Relaxed structures: SnPS3

In SnPS3, a fraction x of the P atoms was replaced by As. Every composition used one cell of 10 atoms with 2 of these sites, and the atoms and the lattice relaxed.

SnPS3 (R-3), relaxed in optB88-vdW (CP2K):
{"group": "R-3", "cell": {"a": 6.697, "c": 19.042}, "sites": [["P", "6c", 0, 0, 0.4408], ["S", "18f", 0.0098, 0.4131, 0.2565], ["Sn", "6c", 0, 0, 0.1931]]}

Sn2AsPS6 (R3), unstable to distortion according to a learned potential, relaxed in rVV10 (our DFT code):
{"group": "R3", "cell": {"a": 6.749, "c": 19.345}, "sites": [["As", "3a", 0, 0, 0.4422], ["P", "3a", 0, 0, 0.5663], ["S", "9b", 0.0027, 0.6208, 0.7407], ["S", "9b", 0.0163, 0.4017, 0.2582], ["Sn", "3a", 0, 0, 0.1799], ["Sn", "3a", 0, 0, 0.8149]]}

Sn2AsPS6 (R3), unstable to distortion according to a learned potential, relaxed in optB88-vdW (CP2K):
{"group": "R3", "cell": {"a": 6.767, "c": 19.336}, "sites": [["As", "3a", 0, 0, 0.5577], ["P", "3a", 0, 0, 0.4336], ["S", "9b", 0.0534, 0.7158, 0.593], ["S", "9b", 0.0722, 0.3494, 0.0748], ["Sn", "3a", 0, 0, 0.1887], ["Sn", "3a", 0, 0, 0.8168]]}

SnAsS3 (R-3), relaxed in rVV10 (our DFT code):
{"group": "R-3", "cell": {"a": 6.805, "c": 19.415}, "sites": [["As", "6c", 0, 0, 0.4353], ["S", "18f", 0.0003, 0.3758, 0.2606], ["Sn", "6c", 0, 0, 0.1789]]}

SnAsS3 (R-3), relaxed in optB88-vdW (CP2K):
{"group": "R-3", "cell": {"a": 6.826, "c": 19.424}, "sites": [["As", "6c", 0, 0, 0.4355], ["S", "18f", 0.0009, 0.3795, 0.739], ["Sn", "6c", 0, 0, 0.1816]]}
